Cs2AgIrCl6 (P-3m1)

Cs2AgIrCl6 was built from Cs2NaIrCl6 (P-3m1) by replacing Na by Ag.

The geometry is from r2SCAN (our DFT code, 500 eV cutoff) under symmetry constraints. Single-point runs followed with G0W0@HSE06 (VASP) and LDA+SOC (GPAW). Values from PBEsol (our DFT code) follow a separate relaxation.

Computing times, on virtual CPUs of a shared AMD EPYC server
Method | k-points | One run
r2SCAN (our DFT code) | 4×4×4 | 36 s on 1 CPU
PBEsol (our DFT code) | 4×4×4 | 19 s on 1 CPU
LDA+SOC (GPAW) | 4×4×4 | not given
mBJ (VASP) | 4×4×4 | not given
MS-PBEl (VASP) | 4×4×4 | not given
HISS (our DFT code) | 2×2×2 | 38 s on 1 CPU
HSE06 (VASP) | 2×2×2 | not given
G0W0@HSE06 (VASP) | 2×2×2 | not given
evGW0@r2SCAN (VASP) | 2×2×2 | not given
G0W0+BSE (VASP) | 4×4×4 | not given
One run is the wall time to compute the 10-atom cell from scratch, at fixed geometry with those k-points, plus any analysis of its bands, orbitals and charges, which differs between methods. The time of a method with +BSE in its name includes its semilocal bands and screening, but not the run whose gap it borrows.

The G0W0@HSE06 gap is rough, as its basis and k-mesh aren't fully converged.

The crystal is trigonal (P-3m1). Its primitive cell in extended XYZ format, in Å:
10
Lattice="7.2202 0 0 -3.6101 6.2528 0 0 0 6.6237" pbc="T T T"
Ag 0 0 0
Cl 1.68 0.97 4.684
Cl 1.93 5.283 1.94
Cl 5.54 0.97 4.684
Cl -1.93 5.283 1.94
Cl 3.61 4.313 4.684
Cl 0 1.94 1.94
Cs 3.61 2.084 1.827
Cs 0 4.169 4.796
Ir 0 0 3.312

Property | Method and value
Band gap (eV) | r2SCAN gives 2.18, G0W0@HSE06 gives 4.73, PBEsol gives 1.79, LDA+SOC gives 1.53
Formation energy (eV/atom) | r2SCAN gives −1.385, PBEsol gives −1.188
Volume per atom (Å³) | r2SCAN gives 29.90, PBEsol gives 29.10
Mean static permittivity | r2SCAN gives 6.2, PBEsol gives 6.7
Bulk modulus (GPa) | PBEsol gives 10
Harmonic-mean electron mass (m_e) | r2SCAN gives 1.447, PBEsol gives 1.347, LDA+SOC gives 1.383

In r2SCAN the gap is indirect; the valence edge is mainly Ir d and Cl p; the conduction edge is mainly Ir d and Cl p. The self-consistent evGW0@r2SCAN in the program VASP gives a band gap of 4.87 eV. MS-PBEl in the program VASP disagrees on the volume per atom, giving 33.52 Å³. Excitons were added by the Bethe-Salpeter equation (G0W0+BSE, in VASP), on r2SCAN bands moved rigidly to the gap of G0W0@HSE06. In tests, such excitons' binding energies lay 10 to 90% above those of published calculations. The ions are held still. In a polar crystal their screening weakens the real binding, at times severalfold if it is well under 1 eV. In G0W0+BSE, the lowest direct exciton's binding energy is 2.61 eV. The binding energy counts from the smallest direct gap, and that exciton is dark or weak.

At 0 K, r2SCAN finds no imaginary vibration at the zone centre.